Relaxed structures: PtPdAgIn

In PtPdAgIn, every Pt atom was replaced by Co, Ni or Au. Each began in the structure of PtPdAgIn, and the atoms and the lattice relaxed within its symmetry.

PtPdAgIn (Pmmm), relaxed in optB88-vdW (VASP):
{"group": "Pmmm", "cell": {"a": 3.862, "b": 4.18, "c": 4.232}, "sites": [["Ag", "1f", 0.5, 0.5, 0], ["In", "1d", 0.5, 0, 0.5], ["Pd", "1a", 0, 0, 0], ["Pt", "1g", 0, 0.5, 0.5]]}

PtPdAgIn (Pmmm), relaxed in rMS-RPBEl (VASP):
{"group": "Pmmm", "cell": {"a": 3.833, "b": 4.135, "c": 4.167}, "sites": [["Ag", "1f", 0.5, 0.5, 0], ["In", "1d", 0.5, 0, 0.5], ["Pd", "1a", 0, 0, 0], ["Pt", "1g", 0, 0.5, 0.5]]}

CoPdAgIn (Pmmm), spin-polarized, relaxed in PBEsol (our DFT code) (doubtful: it relaxed to a cell whose proportions differ from the given one's by over 8%):
{"group": "Pmmm", "cell": {"a": 3.668, "b": 4.072, "c": 4.087}, "sites": [["Ag", "1d", 0.5, 0, 0.5], ["Co", "1g", 0, 0.5, 0.5], ["In", "1f", 0.5, 0.5, 0], ["Pd", "1a", 0, 0, 0]]}

CoPdAgIn (Pmmm), spin-polarized, relaxed in optB88-vdW (VASP) (doubtful: it relaxed to a cell whose proportions differ from the given one's by over 8%):
{"group": "Pmmm", "cell": {"a": 3.732, "b": 4.137, "c": 4.153}, "sites": [["Ag", "1d", 0.5, 0, 0.5], ["Co", "1g", 0, 0.5, 0.5], ["In", "1f", 0.5, 0.5, 0], ["Pd", "1a", 0, 0, 0]]}

CoPdAgIn (Pmmm), spin-polarized, relaxed in rMS-RPBEl (VASP):
{"group": "Pmmm", "cell": {"a": 3.913, "b": 3.975, "c": 4.131}, "sites": [["Ag", "1d", 0.5, 0, 0.5], ["Co", "1g", 0, 0.5, 0.5], ["In", "1f", 0.5, 0.5, 0], ["Pd", "1a", 0, 0, 0]]}

CoPdAgIn (Pmmm), spin-polarized, relaxed in HSE06 (our DFT code):
{"group": "Pmmm", "cell": {"a": 3.947, "b": 3.958, "c": 4.226}, "sites": [["Ag", "1g", 0, 0.5, 0.5], ["Co", "1d", 0.5, 0, 0.5], ["In", "1f", 0.5, 0.5, 0], ["Pd", "1a", 0, 0, 0]]}

NiPdAgIn (Pmmm), relaxed in PBEsol (our DFT code):
{"group": "Pmmm", "cell": {"a": 3.709, "b": 4.04, "c": 4.054}, "sites": [["Ag", "1d", 0.5, 0, 0.5], ["In", "1f", 0.5, 0.5, 0], ["Ni", "1g", 0, 0.5, 0.5], ["Pd", "1a", 0, 0, 0]]}

NiPdAgIn (Pmmm), relaxed in optB88-vdW (VASP):
{"group": "Pmmm", "cell": {"a": 3.757, "b": 4.118, "c": 4.126}, "sites": [["Ag", "1d", 0.5, 0, 0.5], ["In", "1f", 0.5, 0.5, 0], ["Ni", "1g", 0, 0.5, 0.5], ["Pd", "1a", 0, 0, 0]]}

NiPdAgIn (Pmmm), relaxed in rMS-RPBEl (VASP):
{"group": "Pmmm", "cell": {"a": 3.731, "b": 4.07, "c": 4.088}, "sites": [["Ag", "1d", 0.5, 0, 0.5], ["In", "1f", 0.5, 0.5, 0], ["Ni", "1g", 0, 0.5, 0.5], ["Pd", "1a", 0, 0, 0]]}

NiPdAgIn (Pmmm), relaxed in HSE06 (our DFT code):
{"group": "Pmmm", "cell": {"a": 3.661, "b": 4.124, "c": 4.144}, "sites": [["Ag", "1d", 0.5, 0, 0.5], ["In", "1f", 0.5, 0.5, 0], ["Ni", "1g", 0, 0.5, 0.5], ["Pd", "1a", 0, 0, 0]]}

AuPdAgIn (Pmmm), relaxed in PBEsol (our DFT code):
{"group": "Pmmm", "cell": {"a": 3.96, "b": 4.062, "c": 4.215}, "sites": [["Ag", "1d", 0.5, 0, 0.5], ["Au", "1g", 0, 0.5, 0.5], ["In", "1f", 0.5, 0.5, 0], ["Pd", "1a", 0, 0, 0]]}

AuPdAgIn (Pmmm), relaxed in optB88-vdW (VASP):
{"group": "Pmmm", "cell": {"a": 3.953, "b": 4.186, "c": 4.329}, "sites": [["Ag", "1d", 0.5, 0, 0.5], ["Au", "1g", 0, 0.5, 0.5], ["In", "1f", 0.5, 0.5, 0], ["Pd", "1a", 0, 0, 0]]}

AuPdAgIn (Pmmm), relaxed in rMS-RPBEl (VASP):
{"group": "Pmmm", "cell": {"a": 3.983, "b": 4.097, "c": 4.236}, "sites": [["Ag", "1d", 0.5, 0, 0.5], ["Au", "1g", 0, 0.5, 0.5], ["In", "1f", 0.5, 0.5, 0], ["Pd", "1a", 0, 0, 0]]}

AuPdAgIn (Pmmm), relaxed in HSE06 (our DFT code):
{"group": "Pmmm", "cell": {"a": 4.007, "b": 4.096, "c": 4.268}, "sites": [["Ag", "1d", 0.5, 0, 0.5], ["Au", "1g", 0, 0.5, 0.5], ["In", "1f", 0.5, 0.5, 0], ["Pd", "1a", 0, 0, 0]]}

CoPdAgIn (Pmmm), held on the lattice of PtPdAgIn, spin-polarized, relaxed in r2SCAN (our DFT code):
{"group": "Pmmm", "cell": {"a": 3.815, "b": 4.145, "c": 4.205}, "sites": [["Ag", "1f", 0.5, 0.5, 0], ["Co", "1g", 0, 0.5, 0.5], ["In", "1d", 0.5, 0, 0.5], ["Pd", "1a", 0, 0, 0]]}

CoPdAgIn (Pmmm), held on the lattice of PtPdAgIn, spin-polarized, relaxed in PBEsol (our DFT code):
{"group": "Pmmm", "cell": {"a": 3.808, "b": 4.118, "c": 4.144}, "sites": [["Ag", "1f", 0.5, 0.5, 0], ["Co", "1g", 0, 0.5, 0.5], ["In", "1d", 0.5, 0, 0.5], ["Pd", "1a", 0, 0, 0]]}

CoPdAgIn (Pmmm), held on the lattice of PtPdAgIn, spin-polarized, relaxed in optB88-vdW (VASP):
{"group": "Pmmm", "cell": {"a": 3.862, "b": 4.18, "c": 4.232}, "sites": [["Ag", "1f", 0.5, 0.5, 0], ["Co", "1g", 0, 0.5, 0.5], ["In", "1d", 0.5, 0, 0.5], ["Pd", "1a", 0, 0, 0]]}

CoPdAgIn (Pmmm), held on the lattice of PtPdAgIn, spin-polarized, relaxed in rMS-RPBEl (VASP):
{"group": "Pmmm", "cell": {"a": 3.833, "b": 4.135, "c": 4.167}, "sites": [["Ag", "1f", 0.5, 0.5, 0], ["Co", "1g", 0, 0.5, 0.5], ["In", "1d", 0.5, 0, 0.5], ["Pd", "1a", 0, 0, 0]]}

CoPdAgIn (Pmmm), held on the lattice of PtPdAgIn, spin-polarized, relaxed in HSE06 (our DFT code):
{"group": "Pmmm", "cell": {"a": 3.815, "b": 4.152, "c": 4.211}, "sites": [["Ag", "1f", 0.5, 0.5, 0], ["Co", "1g", 0, 0.5, 0.5], ["In", "1d", 0.5, 0, 0.5], ["Pd", "1a", 0, 0, 0]]}
